Relaxed structures: Mo3Re7

Hydrostatic pressure was applied to Mo3Re7. The atoms and the lattice relaxed at each pressure.

Mo3Re7 (P3m1), at 2.5 GPa, relaxed in PBEsol (VASP):
{"group": "P3m1", "cell": {"a": 2.746, "c": 22.611}, "sites": [["Mo", "1b", "1/3", "2/3", 0.0473], ["Mo", "1b", "1/3", "2/3", 0.2476], ["Mo", "1c", "2/3", "1/3", 0.3542], ["Re", "1b", "1/3", "2/3", 0.4563], ["Re", "1b", "1/3", "2/3", 0.6523], ["Re", "1b", "1/3", "2/3", 0.8488], ["Re", "1c", "2/3", "1/3", 0.1478], ["Re", "1c", "2/3", "1/3", 0.5525], ["Re", "1c", "2/3", "1/3", 0.7487], ["Re", "1c", "2/3", "1/3", 0.9446]]}

Mo3Re7 (P3m1), at 5 GPa, relaxed in PBEsol (VASP):
{"group": "P3m1", "cell": {"a": 2.74, "c": 22.553}, "sites": [["Mo", "1b", "1/3", "2/3", 0.0474], ["Mo", "1b", "1/3", "2/3", 0.2477], ["Mo", "1c", "2/3", "1/3", 0.354], ["Re", "1b", "1/3", "2/3", 0.4561], ["Re", "1b", "1/3", "2/3", 0.6522], ["Re", "1b", "1/3", "2/3", 0.8488], ["Re", "1c", "2/3", "1/3", 0.1479], ["Re", "1c", "2/3", "1/3", 0.5524], ["Re", "1c", "2/3", "1/3", 0.7487], ["Re", "1c", "2/3", "1/3", 0.9448]]}

Mo3Re7 (P3m1), at 7.5 GPa, relaxed in PBEsol (VASP):
{"group": "P3m1", "cell": {"a": 2.734, "c": 22.493}, "sites": [["Mo", "1b", "1/3", "2/3", 0.0475], ["Mo", "1b", "1/3", "2/3", 0.2478], ["Mo", "1c", "2/3", "1/3", 0.3539], ["Re", "1b", "1/3", "2/3", 0.4558], ["Re", "1b", "1/3", "2/3", 0.6521], ["Re", "1b", "1/3", "2/3", 0.8488], ["Re", "1c", "2/3", "1/3", 0.1479], ["Re", "1c", "2/3", "1/3", 0.5523], ["Re", "1c", "2/3", "1/3", 0.7488], ["Re", "1c", "2/3", "1/3", 0.945]]}

Mo3Re7 (P3m1), at 10 GPa, relaxed in PBEsol (VASP):
{"group": "P3m1", "cell": {"a": 2.729, "c": 22.436}, "sites": [["Mo", "1b", "1/3", "2/3", 0.0476], ["Mo", "1b", "1/3", "2/3", 0.2478], ["Mo", "1c", "2/3", "1/3", 0.3538], ["Re", "1b", "1/3", "2/3", 0.4556], ["Re", "1b", "1/3", "2/3", 0.652], ["Re", "1b", "1/3", "2/3", 0.8489], ["Re", "1c", "2/3", "1/3", 0.148], ["Re", "1c", "2/3", "1/3", 0.5522], ["Re", "1c", "2/3", "1/3", 0.7489], ["Re", "1c", "2/3", "1/3", 0.9452]]}
